Relaxed structures: In2SbAs

One point defect at a time was put into In2SbAs: In vacancy; As vacancy; Cu interstitial. The perfect cell has 32 atoms. Its lattice was held, and the atoms relaxed.

A neutral In vacancy in In2SbAs (P-4m2), 32-atom cell, relaxed in PBEsol:
{"group": "Fmm2", "cell": {"a": 17.853, "b": 17.853, "c": 12.596}, "sites": [["As", "8c", 0, 0.113, 0.8952], ["As", "8c", 0, 0.1242, 0.3729], ["As", "16e", 0.2499, 0.1229, 0.3736], ["In", "4a", 0, 0, 0.4934], ["In", "8b", 0.25, 0.25, 0.4901], ["In", "8c", 0, 0.2476, 0.9854], ["In", "8d", 0.2406, 0, 0.998], ["In", "16e", 0.1193, 0.1249, 0.7668], ["In", "16e", 0.1244, 0.1165, 0.2514], ["Sb", "8d", 0.0965, 0, 0.1005], ["Sb", "8d", 0.128, 0, 0.6277], ["Sb", "16e", 0.1237, 0.2498, 0.1271]]}

A neutral As vacancy in In2SbAs (P-4m2), 32-atom cell, relaxed in PBEsol:
{"group": "I222", "cell": {"a": 12.596, "b": 12.624, "c": 12.624}, "sites": [["As", "2a", 0, 0, 0], ["As", "2c", 0, 0, 0.5], ["As", "2d", 0, 0.5, 0], ["As", "8k", 0.0002, 0.2423, 0.7488], ["In", "8k", 0.0815, 0.366, 0.593], ["In", "8k", 0.1141, 0.3762, 0.1327], ["In", "8k", 0.123, 0.1229, 0.8766], ["In", "8k", 0.1268, 0.1175, 0.3668], ["Sb", "8k", 0.2277, 0.4915, 0.7279], ["Sb", "8k", 0.2499, 0.2444, 0.5024]]}

A neutral Cu interstitial in In2SbAs (P-4m2), 32-atom cell, relaxed in PBEsol:
33
Lattice="-6.3118 -6.2979 6.3118 -6.3118 -6.2979 -6.3118 6.3118 -6.2979 6.3118" pbc="T T T"
As -4.806 -7.859 -4.707
In -3.247 -6.357 -3.154
In -6.39 -9.319 -3.149
Sb -4.83 -11.001 -1.562
As -1.635 -7.833 -1.613
In -3.2 -9.305 -0.083
In -6.41 -6.415 -0.003
In -0.105 -6.438 0.039
In -0.057 -0.14 -0.01
As -4.805 -14.149 1.603
Sb -7.969 -11.001 1.577
Sb -1.609 -10.977 1.582
As -4.772 -7.867 1.635
As 1.509 -7.859 1.602
Sb -1.643 -4.704 1.588
Cu -3.863 -9.971 2.545
In -6.371 -15.632 3.161
In -3.232 -12.689 3.175
In -6.491 -9.305 3.207
In -0.059 -9.301 3.206
In -3.201 -6.363 3.207
In 3.062 -6.357 3.16
As -1.667 -14.167 4.741
Sb -4.82 -17.3 4.764
Sb -4.825 -10.977 4.798
Sb 1.498 -11.015 4.771
As -1.64 -7.847 4.767
As 4.603 -7.833 4.773
In -3.244 -15.617 6.33
In -3.201 -9.301 6.349
In 3.066 -9.334 6.348
In -0.063 -6.388 6.345
Sb -1.636 -11.015 7.905
